Relaxed structures: MnRh5Ni2

In MnRh5Ni2, every Mn atom was replaced by Ti, Fe, Hf or Re. Each began in the structure of MnRh5Ni2, and the atoms and the lattice relaxed within its symmetry.

MnRh5Ni2 (I4/mmm), spin-polarized, relaxed in PBEsol (GPAW):
{"group": "I4/mmm", "cell": {"a": 3.738, "c": 14.505}, "sites": [["Mn", "2a", 0, 0, 0], ["Ni", "4e", 0, 0, 0.25], ["Rh", "2b", 0, 0, 0.5], ["Rh", "8g", 0, 0.5, 0.1283]]}

TiRh5Ni2 (I4/mmm), relaxed in PBEsol (GPAW):
{"group": "I4/mmm", "cell": {"a": 3.763, "c": 14.666}, "sites": [["Ni", "4e", 0, 0, 0.2517], ["Rh", "2b", 0, 0, 0.5], ["Rh", "8g", 0, 0.5, 0.1303], ["Ti", "2a", 0, 0, 0]]}

FeRh5Ni2 (I4/mmm), spin-polarized, relaxed in PBEsol (GPAW):
{"group": "I4/mmm", "cell": {"a": 3.735, "c": 14.514}, "sites": [["Fe", "2a", 0, 0, 0], ["Ni", "4e", 0, 0, 0.2501], ["Rh", "2b", 0, 0, 0.5], ["Rh", "8g", 0, 0.5, 0.1284]]}

HfRh5Ni2 (I4/mmm), relaxed in PBEsol (GPAW):
{"group": "I4/mmm", "cell": {"a": 3.831, "c": 14.76}, "sites": [["Hf", "2a", 0, 0, 0], ["Ni", "4e", 0, 0, 0.2519], ["Rh", "2b", 0, 0, 0.5], ["Rh", "8g", 0, 0.5, 0.1348]]}

TiRh5Ni2 (I4/mmm), held on the lattice of MnRh5Ni2, relaxed in r2SCAN (VASP):
{"group": "I4/mmm", "cell": {"a": 3.76, "c": 14.749}, "sites": [["Ni", "4e", 0, 0, 0.252], ["Rh", "2b", 0, 0, 0.5], ["Rh", "8g", 0, 0.5, 0.1305], ["Ti", "2a", 0, 0, 0]]}

TiRh5Ni2 (I4/mmm), held on the lattice of MnRh5Ni2, relaxed in PBEsol (GPAW):
{"group": "I4/mmm", "cell": {"a": 3.738, "c": 14.504}, "sites": [["Ni", "4e", 0, 0, 0.2516], ["Rh", "2b", 0, 0, 0.5], ["Rh", "8g", 0, 0.5, 0.1305], ["Ti", "2a", 0, 0, 0]]}
